Computed properties of KNaZn2P2 (P-3m1)

The starting structure is a calculated one from the Open Quantum Materials Database.

The geometry is from r2SCAN (VASP, 450 eV cutoff) under symmetry constraints. Single-point runs followed with the hybrid HSE06 (VASP).

Computing times, on virtual CPUs of a shared Intel Xeon server
Method | k-points | One run
r2SCAN (VASP) | 7×7×3 | not given
r2SCAN+D3(BJ) (GPAW) | 7×7×3 | 2.9 min on 2 CPUs
MN15-L (VASP) | 7×7×3 | not given
PBE0-1/3 (VASP) | 4×4×2 | not given
HSE06 (VASP) | 4×4×2 | not given
One run is the wall time to compute the 6-atom cell from scratch, at fixed geometry with those k-points, plus any analysis of its bands, orbitals and charges, which differs between methods.

The formation energy's elemental references include orthorhombic P. A mobility here is the drift mobility that phonons alone allow, with no impurities, defects or alloy disorder; a Hall mobility can be 0.6 to 2 times that. It is from the Boltzmann equation at the r2SCAN geometry, with bands fitted to a separate HSE06 run and spin–orbit coupling added. The phonons and couplings are PBEsol's, as the program for them takes no meta-GGA. The phonons are adjusted to match the speeds of sound and zone-centre vibrations of r2SCAN (VASP), and PBEsol's permittivity is lowered by a rule tuned to measured ones. In tests with r2SCAN the mobility was 0.7 to 1.2 times the highest measured one for the purest crystals (Si, Ge, GaAs and InP). Across 33 crystals this ratio was typically 1.3, as it was with PBEsol, and between 0.8 and 5 in four cases out of five. A change of under about 10% can be numerical. For electrons, two kinds of valley lie so close in energy that HSE06's usual error could change the mobility greatly.

Property | Method and value
Band gap (eV) | r2SCAN gives 1.51, HSE06 gives 1.85
Formation energy (eV/atom) | r2SCAN gives −0.569
Volume per atom (Å³) | r2SCAN gives 21.84
Electron mobility at 300 K (mean over directions), in cm²/(V s) | r2SCAN gives 444

In r2SCAN the gap is direct; the valence edge is mainly P p and Zn p; the conduction edge is mainly P s and Zn s. PBE0-1/3 typically makes a semiconductor's gap 1.1 eV too wide. The hybrid PBE0-1/3 in the program VASP disagrees on the band gap, giving 3.05 eV. All-electron LDA (VWN) in the program FLEUR disagrees on the band gap, giving 0.87 eV.

At 0 K, r2SCAN finds no imaginary vibration at the zone centre.

data_KNaZn2P2
_symmetry_space_group_name_H-M 'P-3m1'
_symmetry_Int_Tables_number 164
_cell_length_a 4.031
_cell_length_b 4.031
_cell_length_c 9.313
_cell_angle_alpha 90
_cell_angle_beta 90
_cell_angle_gamma 120
loop_
_atom_site_label
_atom_site_fract_x
_atom_site_fract_y
_atom_site_fract_z
Na1 0 0 0.5
P1 0.6667 0.3333 0.2713
K1 0 0 0
Zn1 0.3333 0.6667 0.2772